Relaxed structures: CuGaAl

Films of CuGaAl with (110) faces were cut to different thicknesses. Each has the bulk's composition, and bare surfaces. The in-plane lattice was held at the bulk's, and all atoms relaxed.

The (110) surface of CuGaAl (F-43m), 6.1 Å film, relaxed in PBEsol (GPAW):
9
Lattice="5.7323 0 0 0 4.0534 0 0 0 17.0533" pbc="T T F"
Ga 1.461 0 6.451
Al 4.282 0 6.503
Cu 0.005 2.027 6.468
Cu 2.851 0 8.527
Al 1.404 2.027 8.527
Ga 4.313 2.027 8.527
Al 4.282 0 10.55
Ga 1.461 0 10.603
Cu 0.005 2.027 10.585

The (110) surface of CuGaAl (F-43m), 8.1 Å film, relaxed in PBEsol (GPAW):
12
Lattice="5.7323 0 0 0 4.0534 0 0 0 19.08" pbc="T T F"
Ga 1.504 0 6.383
Cu 0.01 2.027 6.428
Al 4.238 0 6.468
Al 1.421 2.027 8.466
Ga 4.304 2.027 8.474
Cu 2.854 0 8.57
Cu 5.72 2.027 10.51
Ga 1.438 0 10.606
Al 4.287 0 10.614
Al 1.372 2.027 12.612
Cu 2.876 0 12.652
Ga 4.37 2.027 12.697

The (110) surface of CuGaAl (F-43m), 10.1 Å film, relaxed in PBEsol (GPAW):
15
Lattice="5.7323 0 0 0 4.0534 0 0 0 21.1067" pbc="T T F"
Ga 1.459 0 6.455
Al 4.283 0 6.501
Cu 0.015 2.027 6.452
Cu 2.859 0 8.545
Al 1.413 2.027 8.493
Ga 4.309 2.027 8.492
Ga 1.408 0 10.553
Al 4.318 0 10.553
Cu 5.726 2.027 10.553
Cu 2.859 0 12.562
Al 1.413 2.027 12.613
Ga 4.309 2.027 12.615
Al 4.283 0 14.606
Ga 1.459 0 14.652
Cu 0.015 2.027 14.655

The (110) surface of CuGaAl (F-43m), 12.2 Å film, relaxed in PBEsol (GPAW):
18
Lattice="5.7323 0 0 0 4.0534 0 0 0 23.1334" pbc="T T F"
Ga 1.473 0 6.435
Al 4.276 0 6.484
Cu 0.014 2.027 6.454
Cu 2.862 0 8.532
Al 1.423 2.027 8.502
Ga 4.301 2.027 8.493
Ga 1.428 0 10.546
Cu 5.724 2.027 10.544
Al 4.295 0 10.552
Cu 2.857 0 12.589
Al 1.429 2.027 12.581
Ga 4.294 2.027 12.587
Ga 1.435 0 14.64
Al 4.289 0 14.632
Cu 5.728 2.027 14.601
Al 1.41 2.027 16.65
Cu 2.88 0 16.679
Ga 4.339 2.027 16.699
